Relaxed structures: Hf3TiN4

In Hf3TiN4, one N atom in 16 (next to 2 Hf and 4 Ti) was replaced by C or O. All runs used one cell of 32 atoms, in which the atoms and the lattice relaxed.

Hf3TiN4 (P4/mmm), relaxed in r2SCAN (our DFT code):
{"group": "P4/mmm", "cell": {"a": 3.16, "c": 8.946}, "sites": [["Hf", "1b", 0, 0, 0.5], ["Hf", "2h", 0.5, 0.5, 0.2398], ["N", "1c", 0.5, 0.5, 0], ["N", "1d", 0.5, 0.5, 0.5], ["N", "2g", 0, 0, 0.2464], ["Ti", "1a", 0, 0, 0]]}

Hf3TiN4 (P4/mmm), relaxed in vdW-DF2 (VASP):
{"group": "P4/mmm", "cell": {"a": 3.227, "c": 9.153}, "sites": [["Hf", "1b", 0, 0, 0.5], ["Hf", "2h", 0.5, 0.5, 0.2377], ["N", "1c", 0.5, 0.5, 0], ["N", "1d", 0.5, 0.5, 0.5], ["N", "2g", 0, 0, 0.2481], ["Ti", "1a", 0, 0, 0]]}

Hf3TiN4 (P4/mmm), relaxed in HSE06 (our DFT code):
{"group": "P4/mmm", "cell": {"a": 3.154, "c": 8.929}, "sites": [["Hf", "1b", 0, 0, 0.5], ["Hf", "2h", 0.5, 0.5, 0.2394], ["N", "1c", 0.5, 0.5, 0], ["N", "1d", 0.5, 0.5, 0.5], ["N", "2g", 0, 0, 0.2463], ["Ti", "1a", 0, 0, 0]]}

Hf3TiN4 (P4/mmm), relaxed in HSEsol (our DFT code):
{"group": "P4/mmm", "cell": {"a": 3.134, "c": 8.865}, "sites": [["Hf", "1b", 0, 0, 0.5], ["Hf", "2h", 0.5, 0.5, 0.2402], ["N", "1c", 0.5, 0.5, 0], ["N", "1d", 0.5, 0.5, 0.5], ["N", "2g", 0, 0, 0.2457], ["Ti", "1a", 0, 0, 0]]}

C substituting for N (next to 2 Hf and 4 Ti) in Hf3TiN4 (P4/mmm), 1 in 16, relaxed in r2SCAN (our DFT code):
{"group": "I4/mmm", "cell": {"a": 6.328, "c": 17.927}, "sites": [["C", "2b", 0, 0, 0.5], ["Hf", "4e", 0, 0, 0.1185], ["Hf", "4e", 0, 0, 0.3785], ["Hf", "8f", 0.25, 0.25, 0.25], ["Hf", "8g", 0, 0.5, 0.1198], ["N", "2a", 0, 0, 0], ["N", "4c", 0, 0.5, 0], ["N", "4d", 0, 0.5, 0.25], ["N", "4e", 0, 0, 0.2486], ["N", "16m", 0.2487, 0.2487, 0.1232], ["Ti", "8h", 0.2391, 0.2391, 0.5]]}

C substituting for N (next to 2 Hf and 4 Ti) in Hf3TiN4 (P4/mmm), 1 in 16, relaxed in PBEsol (our DFT code):
{"group": "I4/mmm", "cell": {"a": 6.29, "c": 17.82}, "sites": [["C", "2a", 0, 0, 0], ["Hf", "4e", 0, 0, 0.1221], ["Hf", "4e", 0, 0, 0.3806], ["Hf", "8f", 0.25, 0.25, 0.25], ["Hf", "8g", 0, 0.5, 0.1205], ["N", "2b", 0, 0, 0.5], ["N", "4c", 0, 0.5, 0], ["N", "4d", 0, 0.5, 0.25], ["N", "4e", 0, 0, 0.2513], ["N", "16m", 0.2492, 0.2492, 0.3772], ["Ti", "8h", 0.2415, 0.2415, 0]]}

C substituting for N (next to 2 Hf and 4 Ti) in Hf3TiN4 (P4/mmm), 1 in 16, relaxed in vdW-DF2 (VASP):
{"group": "I4/mmm", "cell": {"a": 6.463, "c": 18.331}, "sites": [["C", "2b", 0, 0, 0.5], ["Hf", "4e", 0, 0, 0.1172], ["Hf", "4e", 0, 0, 0.3791], ["Hf", "8f", 0.25, 0.25, 0.25], ["Hf", "8g", 0, 0.5, 0.1187], ["N", "2a", 0, 0, 0], ["N", "4c", 0, 0.5, 0], ["N", "4d", 0, 0.5, 0.25], ["N", "4e", 0, 0, 0.2486], ["N", "16m", 0.2487, 0.2487, 0.1239], ["Ti", "8h", 0.2376, 0.2376, 0.5]]}

C substituting for N (next to 2 Hf and 4 Ti) in Hf3TiN4 (P4/mmm), 1 in 16, relaxed in HSE06 (our DFT code):
{"group": "I4/mmm", "cell": {"a": 6.32, "c": 17.876}, "sites": [["C", "2a", 0, 0, 0], ["Hf", "4e", 0, 0, 0.1217], ["Hf", "4e", 0, 0, 0.3817], ["Hf", "8f", 0.25, 0.25, 0.25], ["Hf", "8g", 0, 0.5, 0.1199], ["N", "2b", 0, 0, 0.5], ["N", "4c", 0, 0.5, 0], ["N", "4d", 0, 0.5, 0.25], ["N", "4e", 0, 0, 0.2516], ["N", "16m", 0.2486, 0.2486, 0.3773], ["Ti", "8h", 0.2365, 0.2365, 0]]}

C substituting for N (next to 2 Hf and 4 Ti) in Hf3TiN4 (P4/mmm), 1 in 16, relaxed in HSEsol (our DFT code):
{"group": "I4/mmm", "cell": {"a": 6.279, "c": 17.752}, "sites": [["C", "2b", 0, 0, 0.5], ["Hf", "4e", 0, 0, 0.1187], ["Hf", "4e", 0, 0, 0.3781], ["Hf", "8f", 0.25, 0.25, 0.25], ["Hf", "8g", 0, 0.5, 0.1202], ["N", "2a", 0, 0, 0], ["N", "4c", 0, 0.5, 0], ["N", "4d", 0, 0.5, 0.25], ["N", "4e", 0, 0, 0.2484], ["N", "16m", 0.2487, 0.2487, 0.1225], ["Ti", "8h", 0.2371, 0.2371, 0.5]]}

O substituting for N (next to 2 Hf and 4 Ti) in Hf3TiN4 (P4/mmm), 1 in 16, relaxed in r2SCAN (our DFT code):
{"group": "I4/mmm", "cell": {"a": 6.335, "c": 17.848}, "sites": [["Hf", "4e", 0, 0, 0.1232], ["Hf", "4e", 0, 0, 0.3762], ["Hf", "8f", 0.25, 0.25, 0.25], ["Hf", "8g", 0, 0.5, 0.1194], ["N", "2a", 0, 0, 0], ["N", "4c", 0, 0.5, 0], ["N", "4d", 0, 0.5, 0.25], ["N", "4e", 0, 0, 0.2517], ["N", "16m", 0.2487, 0.2487, 0.3776], ["O", "2b", 0, 0, 0.5], ["Ti", "8h", 0.2319, 0.2319, 0]]}

O substituting for N (next to 2 Hf and 4 Ti) in Hf3TiN4 (P4/mmm), 1 in 16, relaxed in PBEsol (our DFT code):
{"group": "I4/mmm", "cell": {"a": 6.3, "c": 17.735}, "sites": [["Hf", "4e", 0, 0, 0.1234], ["Hf", "4e", 0, 0, 0.3764], ["Hf", "8f", 0.25, 0.25, 0.25], ["Hf", "8g", 0, 0.5, 0.1201], ["N", "2a", 0, 0, 0], ["N", "4c", 0, 0.5, 0], ["N", "4d", 0, 0.5, 0.25], ["N", "4e", 0, 0, 0.2517], ["N", "16m", 0.249, 0.249, 0.378], ["O", "2b", 0, 0, 0.5], ["Ti", "8h", 0.2325, 0.2325, 0]]}

O substituting for N (next to 2 Hf and 4 Ti) in Hf3TiN4 (P4/mmm), 1 in 16, relaxed in vdW-DF2 (VASP):
{"group": "I4/mmm", "cell": {"a": 6.471, "c": 18.251}, "sites": [["Hf", "4e", 0, 0, 0.1234], ["Hf", "4e", 0, 0, 0.377], ["Hf", "8f", 0.25, 0.25, 0.25], ["Hf", "8g", 0, 0.5, 0.1184], ["N", "2b", 0, 0, 0.5], ["N", "4c", 0, 0.5, 0], ["N", "4d", 0, 0.5, 0.25], ["N", "4e", 0, 0, 0.248], ["N", "16m", 0.2487, 0.2487, 0.123], ["O", "2a", 0, 0, 0], ["Ti", "8h", 0.232, 0.232, 0.5]]}

O substituting for N (next to 2 Hf and 4 Ti) in Hf3TiN4 (P4/mmm), 1 in 16, relaxed in HSE06 (our DFT code):
{"group": "I4/mmm", "cell": {"a": 6.325, "c": 17.809}, "sites": [["Hf", "4e", 0, 0, 0.1234], ["Hf", "4e", 0, 0, 0.3763], ["Hf", "8f", 0.25, 0.25, 0.25], ["Hf", "8g", 0, 0.5, 0.1192], ["N", "2a", 0, 0, 0], ["N", "4c", 0, 0.5, 0], ["N", "4d", 0, 0.5, 0.25], ["N", "4e", 0, 0, 0.252], ["N", "16m", 0.2487, 0.2487, 0.378], ["O", "2b", 0, 0, 0.5], ["Ti", "8h", 0.2298, 0.2298, 0]]}

O substituting for N (next to 2 Hf and 4 Ti) in Hf3TiN4 (P4/mmm), 1 in 16, relaxed in HSEsol (our DFT code):
{"group": "I4/mmm", "cell": {"a": 6.283, "c": 17.685}, "sites": [["Hf", "4e", 0, 0, 0.1234], ["Hf", "4e", 0, 0, 0.3764], ["Hf", "8f", 0.25, 0.25, 0.25], ["Hf", "8g", 0, 0.5, 0.1196], ["N", "2a", 0, 0, 0], ["N", "4c", 0, 0.5, 0], ["N", "4d", 0, 0.5, 0.25], ["N", "4e", 0, 0, 0.2519], ["N", "16m", 0.2488, 0.2488, 0.3781], ["O", "2b", 0, 0, 0.5], ["Ti", "8h", 0.2304, 0.2304, 0]]}
